Relaxed structures: CaSeO3

Biaxial strain was applied to CaSeO3 in the (010) plane. Positive strain is tensile. The atoms and the rest of the lattice relaxed, so that the only stress is the imposed one.

CaSeO3 (P21/c), relaxed in r2SCAN (VASP):
{"group": "P2_1/c", "cell": {"a": 6.401, "b": 6.809, "c": 8.191, "beta": 127.13}, "sites": [["Ca", "4e", 0.1497, 0.1284, 0.3752], ["O", "4e", 0.0852, 0.6858, 0.9803], ["O", "4e", 0.2125, 0.0281, 0.9307], ["O", "4e", 0.3978, 0.584, 0.8131], ["Se", "4e", 0.356, 0.6629, 0.5975]]}

CaSeO3 (P21/c), -1.5% biaxial strain in the (010) plane, relaxed in r2SCAN (VASP):
{"group": "P2_1/c", "cell": {"a": 6.305, "b": 6.857, "c": 8.068, "beta": 127.13}, "sites": [["Ca", "4e", 0.1488, 0.1307, 0.3737], ["O", "4e", 0.0832, 0.6857, 0.9777], ["O", "4e", 0.2162, 0.0262, 0.9321], ["O", "4e", 0.3982, 0.5872, 0.8157], ["Se", "4e", 0.3593, 0.6653, 0.5986]]}

CaSeO3 (P21/c), -1.5% biaxial strain in the (010) plane, relaxed in PBEsol (VASP):
{"group": "P2_1/c", "cell": {"a": 6.27, "b": 6.821, "c": 7.972, "beta": 126.45}, "sites": [["Ca", "4e", 0.1484, 0.1287, 0.3738], ["O", "4e", 0.0795, 0.6876, 0.9751], ["O", "4e", 0.2173, 0.0279, 0.9257], ["O", "4e", 0.404, 0.5833, 0.8165], ["Se", "4e", 0.3605, 0.6655, 0.5945]]}

CaSeO3 (P21/c), -0.75% biaxial strain in the (010) plane, relaxed in r2SCAN (VASP):
{"group": "P2_1/c", "cell": {"a": 6.353, "b": 6.832, "c": 8.13, "beta": 127.13}, "sites": [["Ca", "4e", 0.1493, 0.1295, 0.3744], ["O", "4e", 0.0841, 0.6858, 0.9789], ["O", "4e", 0.2144, 0.0271, 0.9314], ["O", "4e", 0.3981, 0.5857, 0.8144], ["Se", "4e", 0.3576, 0.6642, 0.598]]}

CaSeO3 (P21/c), -0.75% biaxial strain in the (010) plane, relaxed in PBEsol (VASP):
{"group": "P2_1/c", "cell": {"a": 6.318, "b": 6.795, "c": 8.032, "beta": 126.45}, "sites": [["Ca", "4e", 0.1488, 0.1276, 0.3745], ["O", "4e", 0.0805, 0.6876, 0.9764], ["O", "4e", 0.2157, 0.0289, 0.9251], ["O", "4e", 0.4037, 0.5817, 0.8152], ["Se", "4e", 0.3588, 0.6644, 0.5941]]}

CaSeO3 (P21/c), +0.75% biaxial strain in the (010) plane, relaxed in r2SCAN (VASP):
{"group": "P2_1/c", "cell": {"a": 6.449, "b": 6.787, "c": 8.253, "beta": 127.13}, "sites": [["Ca", "4e", 0.1502, 0.1271, 0.376], ["O", "4e", 0.0865, 0.6858, 0.9818], ["O", "4e", 0.2104, 0.029, 0.9301], ["O", "4e", 0.3973, 0.5823, 0.8119], ["Se", "4e", 0.3543, 0.6617, 0.5971]]}

CaSeO3 (P21/c), +0.75% biaxial strain in the (010) plane, relaxed in PBEsol (VASP):
{"group": "P2_1/c", "cell": {"a": 6.413, "b": 6.747, "c": 8.154, "beta": 126.45}, "sites": [["Ca", "4e", 0.1494, 0.1253, 0.3758], ["O", "4e", 0.083, 0.6875, 0.9795], ["O", "4e", 0.212, 0.0309, 0.9241], ["O", "4e", 0.4025, 0.5782, 0.8127], ["Se", "4e", 0.3554, 0.6619, 0.5935]]}

CaSeO3 (P21/c), +1.5% biaxial strain in the (010) plane, relaxed in r2SCAN (VASP):
{"group": "P2_1/c", "cell": {"a": 6.497, "b": 6.765, "c": 8.314, "beta": 127.13}, "sites": [["Ca", "4e", 0.1506, 0.1258, 0.3768], ["O", "4e", 0.0881, 0.6855, 0.9836], ["O", "4e", 0.2081, 0.03, 0.9295], ["O", "4e", 0.3966, 0.5806, 0.8106], ["Se", "4e", 0.3527, 0.6603, 0.5968]]}

CaSeO3 (P21/c), +1.5% biaxial strain in the (010) plane, relaxed in PBEsol (VASP):
{"group": "P2_1/c", "cell": {"a": 6.461, "b": 6.727, "c": 8.214, "beta": 126.45}, "sites": [["Ca", "4e", 0.1498, 0.124, 0.3765], ["O", "4e", 0.0846, 0.6873, 0.9814], ["O", "4e", 0.2096, 0.0319, 0.9236], ["O", "4e", 0.4017, 0.5764, 0.8115], ["Se", "4e", 0.3537, 0.6604, 0.5934]]}

CaSeO3 (P21/c), +1.5% biaxial strain in the (010) plane, other dimensions held, relaxed in r2SCAN (VASP):
{"group": "P2_1/c", "cell": {"a": 6.497, "b": 6.809, "c": 8.314, "beta": 127.13}, "sites": [["Ca", "4e", 0.1513, 0.1258, 0.3775], ["O", "4e", 0.088, 0.6861, 0.9834], ["O", "4e", 0.2069, 0.0295, 0.9291], ["O", "4e", 0.3967, 0.5803, 0.8104], ["Se", "4e", 0.3518, 0.6597, 0.5962]]}

CaSeO3 (P21/c), +1.5% biaxial strain in the (010) plane, other dimensions held, relaxed in PBEsol (VASP):
{"group": "P2_1/c", "cell": {"a": 6.461, "b": 6.771, "c": 8.214, "beta": 126.45}, "sites": [["Ca", "4e", 0.1505, 0.124, 0.3773], ["O", "4e", 0.0847, 0.6874, 0.9814], ["O", "4e", 0.2079, 0.0314, 0.9233], ["O", "4e", 0.4016, 0.5764, 0.8114], ["Se", "4e", 0.3527, 0.6598, 0.5928]]}
